Crystal record: Bi2In2S5O (P1)

Bi2In2S5O was derived from BiInO3 (R-3) by replacing 83.3% of the O by S in an ordered pattern.

Method
Our DFT code relaxed the cell in r2SCAN, with our DFT code's soft PAW datasets, plane waves to 500 eV, Gaussian smearing of 0.02 eV. That geometry also served for G0W0@r2SCAN (VASP).

Computing times, on virtual CPUs of a shared AMD EPYC server
Method | k-points | One run
r2SCAN (our DFT code) | 6×6×6 | 4.5 min on 1 CPU
r2SCAN+D3(BJ) (our DFT code) | 6×6×6 | 1.9 min on 1 CPU
HSE06 (VASP) | 3×3×3 | not given
G0W0@r2SCAN (VASP) | 2×2×2 | not given
evGW0@r2SCAN (VASP) | 2×2×2 | not given
One run is the wall time to compute the 10-atom cell from scratch, at fixed geometry with those k-points, plus any analysis of its bands, orbitals and charges, which differs between methods.

The G0W0@r2SCAN k-mesh misses a band edge, which was reached by a step of 0.24 eV along the r2SCAN bands. Spin-orbit coupling is left out of the properties listed below, though the crystal holds Bi. The formation energy's elemental references include the S8 molecule.

Structure
{"space_group": "P1 (No. 1)", "abc_angstrom": [6.467, 6.64, 6.862], "angles": [96.56, 117.35, 109.34], "sites": [["S", "1a", 0.2073, 0.7848, 0.978], ["S", "1a", 0.797, 0.219, 0.0505], ["S", "1a", 0.5042, 0.7942, 0.5486], ["O", "1a", 0.5795, 0.3081, 0.4612], ["S", "1a", 0.7919, 0.7405, 0.2569], ["S", "1a", 0.1797, 0.2508, 0.6972], ["In", "1a", 0.6948, 0.0794, 0.3481], ["In", "1a", 0.2133, 0.8849, 0.645], ["Bi", "1a", 0.3389, 0.4305, 0.1947], ["Bi", "1a", 0.6935, 0.5079, 0.8198]]}

Stability
At 0 K, r2SCAN finds no imaginary vibration at the zone centre. Its r2SCAN energy of mixing from BiInO3 and BiInS3 in the R-3 structure is +37 meV/atom.

Properties
Property | Method and value
Band gap (eV) | r2SCAN gives 1.53, G0W0@r2SCAN gives 1.97
Formation energy (eV/atom) | r2SCAN gives −0.684
Volume per atom (Å³) | r2SCAN gives 23.41
Mean static permittivity | r2SCAN gives 39.7

In r2SCAN the gap is indirect; the valence edge is mainly S p; the conduction edge is mainly Bi p and In s. The self-consistent evGW0@r2SCAN in the program VASP gives a band gap of 2.05 eV.